Crystal record: AgCd3VO6 (R-3c)

The starting structure is that of AgHg3SbO6 (R-3c), with Sb replaced by V, and Hg replaced by Cd.

VASP relaxed the atoms and the lattice in PBE+U, with PBE PAW potentials (O, V_pv, Ag, Cd), a 520 eV cutoff, Gaussian smearing of 0.05 eV, U = 3.25 eV on V d and 4×4×4 k-points along the computed cell's own vectors. r2SCAN was run once at that geometry, with no U, from the same starting spins. The spins are collinear and spin–orbit coupling is left out, so no moment has an orbital part. An atom's moment is the part within a sphere round it, so the atoms' moments needn't add up to the cell's.

Computing times, on virtual CPUs of a shared server
Method | k-points | Work | Runs | Total CPU time
PBE+U (VASP) | 4×4×4 | 1 cell of 22 atoms, relaxed | 3 | 65 min
r2SCAN (VASP) | 4×4×4 | 1 cell of 22 atoms, fixed geometry | 1 | 60 min
A total includes any relaxation, mostly from another method's geometry, and further runs for band edges, spin states, other properties or references, whose cells and meshes can differ.

A machine-learned potential finds that the relaxed structure, once disturbed, distorts and gains about 31 meV per atom or more. The PBE+U formation energy is against the pure elements, each relaxed by the same method but with no U on V. It includes the fitted corrections of Wang et al. (2021) that the Materials Project uses: −0.687 eV for each O and −1.700 eV for each V. In a test on known compounds, such values lay typically 0.05 eV per atom from measured enthalpies, and over 0.18 in one case of ten. It doesn't show whether the crystal is stable against other compounds.

Net spin moment of the 22-atom cell: PBE+U gives 0.00 μB, r2SCAN gives 0.01 μB
Formation energy: PBE+U gives −1.403 eV/atom
Volume: PBE+U gives 13.46 Å³ per atom

In PBE+U the state given has no atom with a moment of 0.1 μB or more, and a gap at the computed k-points. Its spins started with sizes of 3 μB on V. The crystal was first relaxed from a start with parallel spins, and one other pattern of signs was then tried at that geometry. That ended with much the same moments as the first. An order that wasn't tried may lie lower. The relaxation kept the symmetry of the atoms and their starting spins. Any distortions of under 0.02 Å were then averaged out.

The crystal is trigonal (R-3c). Its 22-atom cell in JSON:
{"lattice_angstrom": [[4.6621, 2.6916, 3.9321], [-4.6621, 2.6916, 3.9321], [0.0, -5.3833, 3.9321]], "species": ["O", "O", "O", "O", "O", "O", "O", "O", "O", "O", "O", "O", "V", "V", "Ag", "Ag", "Cd", "Cd", "Cd", "Cd", "Cd", "Cd"], "fractional": [[0.7853, 0.459, 0.5285], [0.5285, 0.7853, 0.459], [0.459, 0.5285, 0.7853], [0.041, 0.7147, 0.9715], [0.9715, 0.041, 0.7147], [0.7147, 0.9715, 0.041], [0.2147, 0.541, 0.4715], [0.4715, 0.2147, 0.541], [0.541, 0.4715, 0.2147], [0.959, 0.2853, 0.0285], [0.2853, 0.0285, 0.959], [0.0285, 0.959, 0.2853], [0.0, 0.0, 0.0], [0.5, 0.5, 0.5], [0.25, 0.25, 0.25], [0.75, 0.75, 0.75], [0.75, 0.0679, 0.4321], [0.4321, 0.75, 0.0679], [0.25, 0.9321, 0.5679], [0.5679, 0.25, 0.9321], [0.0679, 0.4321, 0.75], [0.9321, 0.5679, 0.25]]}

Spin moments in μB, in the same order of atoms:
PBE+U: 0.00 0.00 0.00 0.00 0.00 0.00 0.00 0.00 0.00 0.00 0.00 0.00 0.00 0.00 0.00 0.00 0.00 0.00 0.00 0.00 0.00 0.00
r2SCAN: 0.00 0.00 0.00 0.00 0.00 0.00 0.00 0.00 0.00 0.00 0.00 0.00 0.00 0.00 0.00 0.00 0.00 0.00 0.00 0.00 0.00 0.00